Relaxed structures: BaNiO3

In BaNiO3, one Ni atom in 6 was replaced by Ir or Pt. All runs used one cell of 30 atoms, in which the atoms and the lattice relaxed.

BaNiO3 (P63/mmc), relaxed in GAM (VASP):
{"group": "P6_3/mmc", "cell": {"a": 5.752, "c": 4.902}, "sites": [["Ba", "2c", "1/3", "2/3", 0.25], ["Ni", "2a", 0, 0, 0], ["O", "6h", 0.148, 0.2959, 0.75]]}

BaNiO3 (P63/mmc), relaxed in optB88-vdW (SIESTA):
{"group": "P6_3/mmc", "cell": {"a": 5.667, "c": 4.85}, "sites": [["Ba", "2d", "1/3", "2/3", 0.75], ["Ni", "2a", 0, 0, 0], ["O", "6h", 0.1492, 0.2984, 0.25]]}

Ir substituting for Ni in BaNiO3 (P63/mmc), 1 in 6, spin-polarized, relaxed in r2SCAN (VASP):
{"group": "R3", "cell": {"a": 9.808, "c": 14.601}, "sites": [["Ba", "9b", 0.0004, 0.3368, 0.9144], ["Ba", "9b", 0.0034, 0.6697, 0.4198], ["Ir", "3a", 0, 0, 0.0005], ["Ni", "3a", 0, 0, 0.1736], ["Ni", "3a", 0, 0, 0.3368], ["Ni", "3a", 0, 0, 0.5005], ["Ni", "3a", 0, 0, 0.6641], ["Ni", "3a", 0, 0, 0.8274], ["O", "9b", 0.0002, 0.1472, 0.7463], ["O", "9b", 0.0002, 0.853, 0.5823], ["O", "9b", 0.0004, 0.1531, 0.0914], ["O", "9b", 0.1472, 0.147, 0.2547], ["O", "9b", 0.1472, 0.0002, 0.4187], ["O", "9b", 0.153, 0.1528, 0.9096]]}

Ir substituting for Ni in BaNiO3 (P63/mmc), 1 in 6, spin-polarized, relaxed in optB88-vdW (SIESTA):
{"group": "R3", "cell": {"a": 9.845, "c": 14.744}, "sites": [["Ba", "9b", 0.0004, 0.3367, 0.9146], ["Ba", "9b", 0.0034, 0.6697, 0.4193], ["Ir", "3a", 0, 0, 0.0005], ["Ni", "3a", 0, 0, 0.1725], ["Ni", "3a", 0, 0, 0.3363], ["Ni", "3a", 0, 0, 0.5005], ["Ni", "3a", 0, 0, 0.6648], ["Ni", "3a", 0, 0, 0.8285], ["O", "9b", 0.0003, 0.8512, 0.5827], ["O", "9b", 0.0003, 0.1492, 0.7472], ["O", "9b", 0.0004, 0.1551, 0.0895], ["O", "9b", 0.1491, 0.1489, 0.2539], ["O", "9b", 0.1491, 0.0003, 0.4184], ["O", "9b", 0.1551, 0.1548, 0.9115]]}

Pt substituting for Ni in BaNiO3 (P63/mmc), 1 in 6, relaxed in r2SCAN (VASP):
{"group": "R-3", "cell": {"a": 9.796, "c": 14.698}, "sites": [["Ba", "18f", 0, 0.3362, 0.9142], ["Ni", "3b", 0, 0, 0.5], ["Ni", "6c", 0, 0, 0.175], ["Ni", "6c", 0, 0, 0.3375], ["O", "18f", 0.0001, 0.8528, 0.5813], ["O", "18f", 0.0002, 0.151, 0.0939], ["O", "18f", 0.0003, 0.147, 0.7441], ["Pt", "3a", 0, 0, 0]]}

Pt substituting for Ni in BaNiO3 (P63/mmc), 1 in 6, relaxed in PBEsol (VASP):
{"group": "R-3", "cell": {"a": 9.681, "c": 14.682}, "sites": [["Ba", "18f", 0.0001, 0.3367, 0.9136], ["Ni", "3b", 0, 0, 0.5], ["Ni", "6c", 0, 0, 0.1751], ["Ni", "6c", 0, 0, 0.3375], ["O", "18f", 0.0002, 0.1522, 0.0936], ["O", "18f", 0.0003, 0.1485, 0.744], ["O", "18f", 0.0004, 0.8513, 0.5812], ["Pt", "3a", 0, 0, 0]]}

Pt substituting for Ni in BaNiO3 (P63/mmc), 1 in 6, relaxed in GAM (VASP):
{"group": "R-3", "cell": {"a": 9.981, "c": 14.985}, "sites": [["Ba", "18f", 0.0006, 0.3371, 0.9136], ["Ni", "3b", 0, 0, 0.5], ["Ni", "6c", 0, 0, 0.1738], ["Ni", "6c", 0, 0, 0.3369], ["O", "18f", 0.0003, 0.8522, 0.5815], ["O", "18f", 0.0003, 0.1476, 0.7451], ["O", "18f", 0.0003, 0.1512, 0.0911], ["Pt", "3a", 0, 0, 0]]}

Pt substituting for Ni in BaNiO3 (P63/mmc), 1 in 6, relaxed in optB88-vdW (SIESTA):
{"group": "R-3", "cell": {"a": 9.827, "c": 14.88}, "sites": [["Ba", "18f", 0.0001, 0.6641, 0.0855], ["Ni", "3b", 0, 0, 0.5], ["Ni", "6c", 0, 0, 0.1747], ["Ni", "6c", 0, 0, 0.3373], ["O", "18f", 0.0001, 0.1528, 0.0933], ["O", "18f", 0.0003, 0.1489, 0.7444], ["O", "18f", 0.0003, 0.8509, 0.5814], ["Pt", "3a", 0, 0, 0]]}
